Relaxed structures from a DFT study of Al on Ga's site in Ga2O3 (C2/m)

They can include metastable forms and reference structures, such as a clean host or a free molecule. Learned potentials proposed many of the starting structures, and made any amorphous part.

A periodic cell (AlGa31O48, charge +1, net moment 1 μB), relaxed in DD-RSH-CAM:
80
Lattice="7.5168 1.5199 -5.6385 -6.1282 7.5993 -0.0024 4.7396 7.5993 5.6432" pbc="T T T"
O 3.436 6.094 -5.265
Ga 5.322 3.049 -4.608
Ga 5.321 6.082 -4.602
O 7.26 2.997 -4.279
O 1.133 7.656 -4.281
Al 2.037 9.126 -4.197
Ga 8.21 4.545 -3.966
Ga 2.088 6.108 -3.971
O 5.006 1.533 -3.444
O 5.026 4.558 -3.442
O 4.994 7.612 -3.438
O 2.457 9.125 -2.353
O 2.514 3.036 -2.21
O 2.492 6.081 -2.182
O 8.648 7.61 -2.192
O 2.494 12.168 -2.179
Ga 5.444 4.561 -1.663
Ga -0.675 6.092 -1.654
Ga 5.452 7.599 -1.664
Ga -0.706 9.127 -1.668
Ga 5.453 10.644 -1.666
O 0.285 4.562 -1.362
O 6.417 6.081 -1.352
O 0.319 7.626 -1.384
O 6.422 9.122 -1.368
O 0.316 10.63 -1.388
O 6.419 12.161 -1.365
Ga 2.193 1.523 -1.06
Ga 2.197 4.533 -1.045
Ga 8.328 6.113 -1.031
Ga 8.329 9.135 -1.039
Ga 2.173 7.503 -0.934
Ga 2.172 10.747 -0.93
O 4.09 4.559 -0.373
O -2.035 6.097 -0.373
O 4.06 7.627 -0.411
O -2.044 9.115 -0.375
O 10.22 9.126 -0.372
O 4.062 10.619 -0.408
O 4.088 13.682 -0.358
O 2.032 9.127 0.317
O 2.04 3.031 0.371
O 2.046 6.059 0.395
O -4.109 7.603 0.365
O 8.179 7.608 0.374
O 8.177 10.648 0.364
O 2.049 12.183 0.405
Ga -2.188 7.596 1.027
Ga 3.953 9.129 1.02
Ga -2.202 10.629 1.041
Ga 3.934 15.216 1.041
Ga 3.946 6.057 1.055
Ga 3.954 12.195 1.07
O -0.273 7.595 1.349
O -0.281 10.637 1.347
O -0.285 4.547 1.374
O 5.843 6.09 1.364
O 5.852 9.13 1.351
O 5.859 12.181 1.362
Ga 0.681 6.067 1.681
Ga 6.827 7.61 1.658
Ga 0.695 9.119 1.653
Ga 6.827 10.652 1.652
Ga 0.672 12.165 1.679
O 3.628 4.546 2.206
O 3.616 7.606 2.167
O -2.525 9.101 2.199
O 3.631 10.648 2.179
O 3.647 13.709 2.212
O 1.131 9.127 3.428
O 1.124 12.161 3.444
O 1.119 15.199 3.437
Ga 4.036 7.604 3.949
Ga 4.045 10.644 3.97
Ga -2.079 12.159 3.988
O 5.019 9.119 4.267
O -1.109 13.688 4.269
Ga 0.812 10.641 4.602
Ga 0.811 13.677 4.587
O 2.701 10.641 5.268
